Computed properties of Ti2Co2Al (Immm)

The starting structure is a calculated one from the Alexandria database (agm002250639).

How was it computed?
We optimised the atoms and lattice with plane-wave r2SCAN in our DFT code, keeping the symmetry. For comparison we relaxed it with the hybrid HSE06 (our DFT code) and PBEsol (our DFT code).

Computing times, on virtual CPUs of a shared AMD EPYC server
Method | k-points | One run
r2SCAN (our DFT code) | 11×11×11 | 54 s on 1 CPU
r2SCAN (VASP) | 11×11×11 | not given
PBEsol (our DFT code) | 11×11×11 | 36 s on 1 CPU
r2SCAN (our DFT code, second run) | 11×11×11 | 86 s on 1 CPU
HSE06 (our DFT code) | 9×9×9 | 46 s on 6 CPUs
RPA@r2SCAN (VASP) | n/a | not given
One run is the wall time to compute the 5-atom cell from scratch, at fixed geometry with those k-points, plus any analysis of its bands, orbitals and charges, which differs between methods. The RPA's time for a cell covers about twenty starts of its program, on the primitive cell and several k-meshes, which count as one run.

The properties listed below are for a state with no moment on Co. HSE06 tends to make a metal's bands too wide and its moments too large, so a GGA is often nearer to measurement. The density of states is a broadened average over interpolated bands, and can be 20% or more from the value at the Fermi level itself. A review of the runs doubts the formation energy from HSE06 (our DFT code), as the reference from which the result counts may be unsound.

Where are the atoms?
The crystal is orthorhombic (Immm). Its primitive cell in POSCAR format:
Ti2Co2Al
1.0
-2.0259 2.4989 3.3575
2.0259 -2.4989 3.3575
2.0259 2.4989 -3.3575
Al Ti Co
1 2 2
Direct
0 0.5 0.5
0.2958 0.2958 0
0.7042 0.7042 0
0.2697 0 0.2697
0.7303 0 0.7303

What does the calculation predict?
Property | r2SCAN | HSE06 | PBEsol
Formation energy (eV/atom) | −0.373 | −0.223 | −0.459
Volume per atom (Å³) | 13.60 | 13.41 | 13.40
Bulk modulus (GPa) | n/a | 175 | 170
Density of states at E_F (states/eV per atom) | 0.59 | 0.38 | 0.69
Shear modulus (GPa) | n/a | 64 | 60
Debye temperature from elasticity (K) | n/a | 463 | 447

It has no band gap in r2SCAN, and the states at the Fermi level are mainly Ti d and Co d. It has none in HSE06 either. The force field EAM disagrees on the volume per atom, giving 15.37 Å³.

What is known of its stability?
At 0 K, PBEsol finds no imaginary vibration at the zone centre, though the machine-learned potential SevenNet-0 finds it unstable against strain. The RPA's numerical error is about 5 meV per atom in a crystal with a clear gap and 15 in one without, or at times three times that, so it doesn't resolve smaller differences. Its formation energies count from magnetic elements whose own energies can be 0.1 to 0.2 eV per atom off. In RPA@r2SCAN (VASP), at the r2SCAN geometry, this crystal's formation energy from the elements is −0.351 eV/atom.